Crystal record: Y2ZnSi (P4/mmm)

This crystal was modelled from La2ZnSi (P4/mmm) by replacing La by Y.

How was it computed?
The geometry is from PBEsol (VASP, 500 eV cutoff) under symmetry constraints. Values from the hybrid HSE06 (our DFT code), the machine-learned potential SevenNet-0 and r2SCAN (our DFT code) follow a separate relaxation.

Computing times, on virtual CPUs of a shared Intel Xeon server
Method | k-points | One run
PBEsol (VASP) | 7×7×9 | not given
TM (VASP) | 7×7×9 | not given
r2SCAN (our DFT code) | 7×7×9 | 40 s on 1 CPU
HSE06 (our DFT code) | 6×6×7 | 58 s on 8 CPUs
RPA@r2SCAN (VASP) | n/a | not given
SevenNet-0 | n/a | 2.1 s on 1 CPU
One run is the wall time to compute the 4-atom cell from scratch, at fixed geometry with those k-points, plus any analysis of its bands, orbitals and charges, which differs between methods. The RPA's time for a cell covers about twenty starts of its program, on the primitive cell and several k-meshes, which count as one run.

In a related crystal, the density of states at E_F still moved on a denser k-mesh. The Fermi velocity is from interpolated bands, which at times puts it 10 to 20% too low. HSE06 tends to make a metal's bands too wide and its moments too large, so a GGA is often nearer to measurement. The density of states is a broadened average over interpolated bands, and can be 20% or more from the value at the Fermi level itself.

What does the calculation predict?
Property | Method and value
Formation energy (eV/atom) | PBEsol gives −0.524, HSE06 gives −0.522, SevenNet-0 gives −0.562, r2SCAN gives −0.522
Volume per atom (Å³) | PBEsol gives 21.09, HSE06 gives 21.86, SevenNet-0 gives 21.94, r2SCAN gives 21.90
Bulk modulus (GPa) | SevenNet-0 gives 69
Density of states at E_F (states/eV per atom) | PBEsol gives 0.47, HSE06 gives 0.30, r2SCAN gives 0.42
Highest phonon at Γ (cm⁻¹) | SevenNet-0 gives 192, r2SCAN gives 253
Mean Fermi velocity (10⁵ m/s) | PBEsol gives 3.8, HSE06 gives 4.8, r2SCAN gives 4.0

It has no band gap in PBEsol, and the states at the Fermi level are mainly Y d. It has none in HSE06 either.

What is known of its stability?
At 0 K, r2SCAN finds no imaginary vibration at the zone centre. The RPA's numerical error is about 5 meV per atom in a crystal with a clear gap and 15 in one without, or at times three times that, so it doesn't resolve smaller differences. In RPA@r2SCAN (VASP), at the PBEsol geometry and so with some strain energy, this crystal's formation energy from the elements is −0.494 eV/atom.

Where are the atoms?
The crystal is tetragonal (P4/mmm). Its primitive cell in extended XYZ format, in Å:
4
Lattice="4.8424 0 0 0 4.8424 0 0 0 3.5969" pbc="T T T"
Si 2.421 2.421 0
Zn 0 0 0
Y 0 2.421 1.798
Y 2.421 0 1.798